Relaxed structures: AuCuSn2

In AuCuSn2, one Sn atom in 24 (site 1 of 8) was replaced by Cd or Sb. All runs used one cell of 48 atoms, in which the atoms and the lattice relaxed.

AuCuSn2 (P3m1), relaxed in HSE06:
{"group": "P3m1", "cell": {"a": 4.265, "c": 21.186}, "sites": [["Au", "1a", 0, 0, 0.2482], ["Au", "1a", 0, 0, 0.4978], ["Au", "1a", 0, 0, 0.747], ["Au", "1a", 0, 0, 0.882], ["Cu", "1a", 0, 0, 0.0065], ["Cu", "1a", 0, 0, 0.1229], ["Cu", "1a", 0, 0, 0.373], ["Cu", "1a", 0, 0, 0.6227], ["Sn", "1b", "1/3", "2/3", 0.0647], ["Sn", "1b", "1/3", "2/3", 0.3145], ["Sn", "1b", "1/3", "2/3", 0.5643], ["Sn", "1b", "1/3", "2/3", 0.8145], ["Sn", "1c", "2/3", "1/3", 0.1808], ["Sn", "1c", "2/3", "1/3", 0.4315], ["Sn", "1c", "2/3", "1/3", 0.6806], ["Sn", "1c", "2/3", "1/3", 0.9491]]}

AuCuSn2 (P3m1), relaxed in HISS:
{"group": "P3m1", "cell": {"a": 4.246, "c": 21.134}, "sites": [["Au", "1a", 0, 0, 0.1182], ["Au", "1a", 0, 0, 0.2528], ["Au", "1a", 0, 0, 0.5021], ["Au", "1a", 0, 0, 0.7519], ["Cu", "1a", 0, 0, 0.3772], ["Cu", "1a", 0, 0, 0.627], ["Cu", "1a", 0, 0, 0.8771], ["Cu", "1a", 0, 0, 0.9937], ["Sn", "1b", "1/3", "2/3", 0.1855], ["Sn", "1b", "1/3", "2/3", 0.4358], ["Sn", "1b", "1/3", "2/3", 0.6856], ["Sn", "1b", "1/3", "2/3", 0.9353], ["Sn", "1c", "2/3", "1/3", 0.0509], ["Sn", "1c", "2/3", "1/3", 0.3193], ["Sn", "1c", "2/3", "1/3", 0.5684], ["Sn", "1c", "2/3", "1/3", 0.8192]]}

Cd substituting for Sn (site 1 of 8) in AuCuSn2 (P3m1), 1 in 24, relaxed in r2SCAN:
{"group": "P31m", "cell": {"a": 7.354, "c": 21.148}, "sites": [["Au", "3c", 0, 0.6658, 0.7523], ["Au", "3c", 0, 0.6664, 0.1171], ["Au", "3c", 0, 0.6669, 0.2534], ["Au", "3c", 0, 0.6671, 0.5026], ["Cd", "1a", 0, 0, 0.8211], ["Cu", "3c", 0, 0.6624, 0.8773], ["Cu", "3c", 0, 0.6636, 0.6275], ["Cu", "3c", 0, 0.6648, 0.9926], ["Cu", "3c", 0, 0.6664, 0.3777], ["Sn", "1a", 0, 0, 0.0495], ["Sn", "1a", 0, 0, 0.3213], ["Sn", "1a", 0, 0, 0.5715], ["Sn", "2b", "1/3", "2/3", 0.0491], ["Sn", "2b", "1/3", "2/3", 0.3207], ["Sn", "2b", "1/3", "2/3", 0.5708], ["Sn", "2b", "1/3", "2/3", 0.8196], ["Sn", "3c", 0, 0.3297, 0.9336], ["Sn", "3c", 0, 0.3299, 0.6851], ["Sn", "3c", 0, 0.3334, 0.185], ["Sn", "3c", 0, 0.3334, 0.4346]]}

Cd substituting for Sn (site 1 of 8) in AuCuSn2 (P3m1), 1 in 24, relaxed in PBEsol:
{"group": "P31m", "cell": {"a": 7.313, "c": 20.994}, "sites": [["Au", "3c", 0, 0.6665, 0.1173], ["Au", "3c", 0, 0.6666, 0.7523], ["Au", "3c", 0, 0.6668, 0.2533], ["Au", "3c", 0, 0.6673, 0.5026], ["Cd", "1a", 0, 0, 0.8214], ["Cu", "3c", 0, 0.6628, 0.8771], ["Cu", "3c", 0, 0.6637, 0.6275], ["Cu", "3c", 0, 0.6647, 0.9928], ["Cu", "3c", 0, 0.6664, 0.3776], ["Sn", "1a", 0, 0, 0.0496], ["Sn", "1a", 0, 0, 0.321], ["Sn", "1a", 0, 0, 0.5713], ["Sn", "2b", "1/3", "2/3", 0.0494], ["Sn", "2b", "1/3", "2/3", 0.3206], ["Sn", "2b", "1/3", "2/3", 0.5704], ["Sn", "2b", "1/3", "2/3", 0.8194], ["Sn", "3c", 0, 0.3297, 0.9334], ["Sn", "3c", 0, 0.3305, 0.6855], ["Sn", "3c", 0, 0.3334, 0.1848], ["Sn", "3c", 0, 0.3335, 0.4348]]}

Cd substituting for Sn (site 1 of 8) in AuCuSn2 (P3m1), 1 in 24, relaxed in HSE06:
{"group": "P31m", "cell": {"a": 7.373, "c": 21.219}, "sites": [["Au", "3c", 0, 0.6654, 0.7518], ["Au", "3c", 0, 0.6661, 0.1181], ["Au", "3c", 0, 0.6671, 0.2531], ["Au", "3c", 0, 0.6673, 0.5022], ["Cd", "1a", 0, 0, 0.8205], ["Cu", "3c", 0, 0.6614, 0.8771], ["Cu", "3c", 0, 0.6627, 0.6271], ["Cu", "3c", 0, 0.6647, 0.9935], ["Cu", "3c", 0, 0.6662, 0.3773], ["Sn", "1a", 0, 0, 0.0516], ["Sn", "1a", 0, 0, 0.3199], ["Sn", "1a", 0, 0, 0.5701], ["Sn", "2b", "1/3", "2/3", 0.0508], ["Sn", "2b", "1/3", "2/3", 0.3192], ["Sn", "2b", "1/3", "2/3", 0.5688], ["Sn", "2b", "1/3", "2/3", 0.8182], ["Sn", "3c", 0, 0.3293, 0.934], ["Sn", "3c", 0, 0.3294, 0.686], ["Sn", "3c", 0, 0.3335, 0.4356], ["Sn", "3c", 0, 0.3335, 0.1855]]}

Cd substituting for Sn (site 1 of 8) in AuCuSn2 (P3m1), 1 in 24, relaxed in HISS:
{"group": "P31m", "cell": {"a": 7.34, "c": 21.162}, "sites": [["Au", "3c", 0, 0.6653, 0.7517], ["Au", "3c", 0, 0.6658, 0.1183], ["Au", "3c", 0, 0.6671, 0.2529], ["Au", "3c", 0, 0.6673, 0.5021], ["Cd", "1a", 0, 0, 0.8207], ["Cu", "3c", 0, 0.6605, 0.8772], ["Cu", "3c", 0, 0.6624, 0.627], ["Cu", "3c", 0, 0.6648, 0.9938], ["Cu", "3c", 0, 0.6661, 0.3772], ["Sn", "1a", 0, 0, 0.0518], ["Sn", "1a", 0, 0, 0.3198], ["Sn", "1a", 0, 0, 0.5701], ["Sn", "2b", "1/3", "2/3", 0.0509], ["Sn", "2b", "1/3", "2/3", 0.319], ["Sn", "2b", "1/3", "2/3", 0.5686], ["Sn", "2b", "1/3", "2/3", 0.818], ["Sn", "3c", 0, 0.3288, 0.9341], ["Sn", "3c", 0, 0.329, 0.6861], ["Sn", "3c", 0, 0.3334, 0.4357], ["Sn", "3c", 0, 0.3334, 0.1855]]}

Sb substituting for Sn (site 1 of 8) in AuCuSn2 (P3m1), 1 in 24, relaxed in r2SCAN:
{"group": "P31m", "cell": {"a": 7.377, "c": 21.107}, "sites": [["Au", "3c", 0, 0.6642, 0.7517], ["Au", "3c", 0, 0.6669, 0.5023], ["Au", "3c", 0, 0.6669, 0.2534], ["Au", "3c", 0, 0.6671, 0.1173], ["Cu", "3c", 0, 0.6665, 0.3776], ["Cu", "3c", 0, 0.667, 0.9929], ["Cu", "3c", 0, 0.6671, 0.627], ["Cu", "3c", 0, 0.6684, 0.8772], ["Sb", "1a", 0, 0, 0.8214], ["Sn", "1a", 0, 0, 0.0493], ["Sn", "1a", 0, 0, 0.3209], ["Sn", "1a", 0, 0, 0.5696], ["Sn", "2b", "1/3", "2/3", 0.05], ["Sn", "2b", "1/3", "2/3", 0.3208], ["Sn", "2b", "1/3", "2/3", 0.5696], ["Sn", "2b", "1/3", "2/3", 0.8208], ["Sn", "3c", 0, 0.3335, 0.1856], ["Sn", "3c", 0, 0.3335, 0.4345], ["Sn", "3c", 0, 0.3339, 0.684], ["Sn", "3c", 0, 0.335, 0.9354]]}

Sb substituting for Sn (site 1 of 8) in AuCuSn2 (P3m1), 1 in 24, relaxed in PBEsol:
{"group": "P31m", "cell": {"a": 7.343, "c": 20.939}, "sites": [["Au", "3c", 0, 0.6648, 0.7518], ["Au", "3c", 0, 0.667, 0.5023], ["Au", "3c", 0, 0.6671, 0.1175], ["Au", "3c", 0, 0.6671, 0.2532], ["Cu", "3c", 0, 0.6665, 0.3775], ["Cu", "3c", 0, 0.667, 0.6271], ["Cu", "3c", 0, 0.6671, 0.9931], ["Cu", "3c", 0, 0.668, 0.8771], ["Sb", "1a", 0, 0, 0.8211], ["Sn", "1a", 0, 0, 0.0497], ["Sn", "1a", 0, 0, 0.3208], ["Sn", "1a", 0, 0, 0.5695], ["Sn", "2b", "1/3", "2/3", 0.0501], ["Sn", "2b", "1/3", "2/3", 0.3205], ["Sn", "2b", "1/3", "2/3", 0.5694], ["Sn", "2b", "1/3", "2/3", 0.8205], ["Sn", "3c", 0, 0.3335, 0.4346], ["Sn", "3c", 0, 0.3336, 0.1855], ["Sn", "3c", 0, 0.3338, 0.6843], ["Sn", "3c", 0, 0.3348, 0.9353]]}

Sb substituting for Sn (site 1 of 8) in AuCuSn2 (P3m1), 1 in 24, relaxed in HSE06:
{"group": "P31m", "cell": {"a": 7.395, "c": 21.179}, "sites": [["Au", "3c", 0, 0.6655, 0.7517], ["Au", "3c", 0, 0.667, 0.253], ["Au", "3c", 0, 0.6672, 0.5021], ["Au", "3c", 0, 0.6673, 0.118], ["Cu", "3c", 0, 0.6663, 0.3773], ["Cu", "3c", 0, 0.667, 0.9936], ["Cu", "3c", 0, 0.6671, 0.627], ["Cu", "3c", 0, 0.6683, 0.8769], ["Sb", "1a", 0, 0, 0.8202], ["Sn", "1a", 0, 0, 0.0504], ["Sn", "1a", 0, 0, 0.3197], ["Sn", "1a", 0, 0, 0.5683], ["Sn", "2b", "1/3", "2/3", 0.0512], ["Sn", "2b", "1/3", "2/3", 0.3195], ["Sn", "2b", "1/3", "2/3", 0.5682], ["Sn", "2b", "1/3", "2/3", 0.8196], ["Sn", "3c", 0, 0.3333, 0.4354], ["Sn", "3c", 0, 0.3335, 0.1858], ["Sn", "3c", 0, 0.3345, 0.6854], ["Sn", "3c", 0, 0.335, 0.9353]]}

Sb substituting for Sn (site 1 of 8) in AuCuSn2 (P3m1), 1 in 24, relaxed in HISS:
{"group": "P31m", "cell": {"a": 7.361, "c": 21.128}, "sites": [["Au", "3c", 0, 0.666, 0.7517], ["Au", "3c", 0, 0.6668, 0.2528], ["Au", "3c", 0, 0.6673, 0.502], ["Au", "3c", 0, 0.6674, 0.1181], ["Cu", "3c", 0, 0.6664, 0.3772], ["Cu", "3c", 0, 0.6668, 0.9937], ["Cu", "3c", 0, 0.6671, 0.627], ["Cu", "3c", 0, 0.6685, 0.877], ["Sb", "1a", 0, 0, 0.8202], ["Sn", "1a", 0, 0, 0.0503], ["Sn", "1a", 0, 0, 0.3194], ["Sn", "1a", 0, 0, 0.5685], ["Sn", "2b", "1/3", "2/3", 0.0513], ["Sn", "2b", "1/3", "2/3", 0.3194], ["Sn", "2b", "1/3", "2/3", 0.568], ["Sn", "2b", "1/3", "2/3", 0.8197], ["Sn", "3c", 0, 0.3334, 0.4354], ["Sn", "3c", 0, 0.3335, 0.1858], ["Sn", "3c", 0, 0.3348, 0.6854], ["Sn", "3c", 0, 0.3351, 0.9355]]}
